Crystal record: Ta5Nb3W8 (Cmm2)

The starting structure is that of TaW (Cmmm), with 3/8 of the Ta replaced by Nb in one ordered arrangement.

Method
We optimised the atoms and lattice with plane-wave r2SCAN in our DFT code, keeping the symmetry. For comparison we relaxed it with PBEsol (our DFT code), the machine-learned potential PET-OMAD-S and the hybrid HSE06 (our DFT code).

Computing times, on virtual CPUs of a shared AMD EPYC server
Method | k-points | One run
r2SCAN (our DFT code) | 11×11×1 | 2.5 min on 1 CPU
r2SCAN (VASP) | 11×11×1 | not given
PBEsol (our DFT code) | 11×11×1 | 91 s on 1 CPU
r2SCAN+SOC (our DFT code) | 11×11×1 | 6.4 min on 16 CPUs
HSE12s+SOC (our DFT code) | 10×10×1 | 9.5 min on 16 CPUs
HSE06 (our DFT code) | 10×10×1 | 80 s on 8 CPUs
PET-OMAD-S | n/a | under 1 s on 1 CPU
One run is the wall time to compute the 16-atom cell from scratch, at fixed geometry with those k-points, plus any analysis of its bands, orbitals and charges, which differs between methods.

HSE06 tends to make a metal's bands too wide and its moments too large, so a GGA is often nearer to measurement. The density of states is a broadened average over interpolated bands, and can be 20% or more from the value at the Fermi level itself. The k-mesh alone can make changes of about 3% in the density of states, so its trend here is hardly resolved.

Structure
Orthorhombic, Cmm2 (No. 35), with a = 3.223 Å, b = 4.589 Å, c = 36.288 Å
Nb 2a (0, 0, 0.2498), 2a (0, 0, 0.3752), 2a (0, 0, 0.7501)
Ta 2a (0, 0, 0.0000), 2a (0, 0, 0.1247), 2a (0, 0, 0.5002), 2a (0, 0, 0.6250), 2a (0, 0, 0.8752)
W 2b (0, 1/2, 0.0624), 2b (0, 1/2, 0.1870), 2b (0, 1/2, 0.3125), 2b (0, 1/2, 0.4379), 2b (0, 1/2, 0.5626), 2b (0, 1/2, 0.6872), 2b (0, 1/2, 0.8129), 2b (0, 1/2, 0.9375)

Properties
Property | r2SCAN | PBEsol | PET-OMAD-S | HSE06
Formation energy (eV/atom) | −0.054 | −0.064 | −0.037 | −0.043
Bulk modulus (GPa) | n/a | 259 | 226 | 258
Density of states within 0.4 eV of E_F (states/eV per atom) | 0.76 | 0.76 | n/a | 0.67
Shear modulus (GPa) | n/a | 85 | 66 | 72

All-electron LDA in the program Elk has no result, as it failed a test of convergence.

Stability
At 0 K, PBEsol finds no imaginary vibration at the zone centre.